Relaxed structures: Na2Se5

Shear strain was applied to Na2Se5 between [001] and [010]. The strain is the decrease of the right angle between them, in hundredths of a radian. Only the atoms relaxed in the strained cells.

Na2Se5 (C2/m), relaxed in r2SCAN (VASP):
{"group": "C2/m", "cell": {"a": 9.344, "b": 7.933, "c": 5.164, "beta": 112.68}, "sites": [["Na", "4i", 0.1869, 0.5, 0.3582], ["Se", "2a", 0, 0, 0], ["Se", "8j", 0.0886, 0.243, 0.7375]]}

Na2Se5 (C2/m), +0.75% shear strain between [001] and [010], relaxed in HSE06 (VASP):
{"group": "P-1", "cell": {"a": 5.122, "b": 6.147, "c": 6.165, "alpha": 80.38, "beta": 72.71, "gamma": 73.24}, "sites": [["Na", "2i", 0.3546, 0.3151, 0.3159], ["Se", "1a", 0, 0, 0], ["Se", "2i", 0.2606, 0.8491, 0.3267], ["Se", "2i", 0.2645, 0.3275, 0.8492]]}

Na2Se5 (C2/m), +0.75% shear strain between [001] and [010], relaxed in PBEsol (VASP):
{"group": "P-1", "cell": {"a": 5.136, "b": 6.074, "c": 6.093, "alpha": 80.11, "beta": 70.47, "gamma": 70.99}, "sites": [["Na", "2i", 0.3577, 0.3104, 0.3111], ["Se", "1a", 0, 0, 0], ["Se", "2i", 0.2453, 0.8463, 0.3373], ["Se", "2i", 0.2481, 0.3387, 0.8463]]}

Na2Se5 (C2/m), +0.75% shear strain between [001] and [010], relaxed in r2SCAN (VASP):
{"group": "P-1", "cell": {"a": 5.173, "b": 6.118, "c": 6.137, "alpha": 80.75, "beta": 72.63, "gamma": 73.16}, "sites": [["Na", "2i", 0.3579, 0.3131, 0.3138], ["Se", "1a", 0, 0, 0], ["Se", "2i", 0.2607, 0.8457, 0.3309], ["Se", "2i", 0.2645, 0.3316, 0.8458]]}

Na2Se5 (C2/m), +1.5% shear strain between [001] and [010], relaxed in HSE06 (VASP):
{"group": "P-1", "cell": {"a": 5.122, "b": 6.137, "c": 6.174, "alpha": 80.38, "beta": 72.45, "gamma": 73.51}, "sites": [["Na", "2i", 0.3535, 0.3136, 0.3174], ["Se", "1a", 0, 0, 0], ["Se", "2i", 0.2587, 0.8484, 0.3264], ["Se", "2i", 0.2665, 0.3279, 0.8497]]}

Na2Se5 (C2/m), +1.5% shear strain between [001] and [010], relaxed in PBEsol (VASP):
{"group": "P-1", "cell": {"a": 5.137, "b": 6.064, "c": 6.103, "alpha": 80.11, "beta": 70.21, "gamma": 71.25}, "sites": [["Na", "2i", 0.3575, 0.31, 0.3115], ["Se", "1a", 0, 0, 0], ["Se", "2i", 0.244, 0.8463, 0.3367], ["Se", "2i", 0.2495, 0.3393, 0.8463]]}

Na2Se5 (C2/m), +1.5% shear strain between [001] and [010], relaxed in r2SCAN (VASP):
{"group": "P-1", "cell": {"a": 5.173, "b": 6.109, "c": 6.146, "alpha": 80.75, "beta": 72.36, "gamma": 73.42}, "sites": [["Na", "2i", 0.3585, 0.3126, 0.3139], ["Se", "1a", 0, 0, 0], ["Se", "2i", 0.2588, 0.8456, 0.3306], ["Se", "2i", 0.2664, 0.332, 0.8459]]}

Na2Se5 (C2/m), +2.25% shear strain between [001] and [010], relaxed in HSE06 (VASP):
{"group": "P-1", "cell": {"a": 5.122, "b": 6.128, "c": 6.184, "alpha": 80.38, "beta": 72.19, "gamma": 73.77}, "sites": [["Na", "2i", 0.354, 0.313, 0.3181], ["Se", "1a", 0, 0, 0], ["Se", "2i", 0.2568, 0.8483, 0.326], ["Se", "2i", 0.2684, 0.3283, 0.8499]]}

Na2Se5 (C2/m), +2.25% shear strain between [001] and [010], relaxed in PBEsol (VASP):
{"group": "P-1", "cell": {"a": 5.137, "b": 6.054, "c": 6.113, "alpha": 80.11, "beta": 69.95, "gamma": 71.51}, "sites": [["Na", "2i", 0.3572, 0.3096, 0.3124], ["Se", "1a", 0, 0, 0], ["Se", "2i", 0.2426, 0.8461, 0.336], ["Se", "2i", 0.251, 0.34, 0.8466]]}

Na2Se5 (C2/m), +2.25% shear strain between [001] and [010], relaxed in r2SCAN (VASP):
{"group": "P-1", "cell": {"a": 5.173, "b": 6.1, "c": 6.156, "alpha": 80.76, "beta": 72.1, "gamma": 73.69}, "sites": [["Na", "2i", 0.3583, 0.3127, 0.3145], ["Se", "1a", 0, 0, 0], ["Se", "2i", 0.2569, 0.8457, 0.3302], ["Se", "2i", 0.2682, 0.3324, 0.846]]}
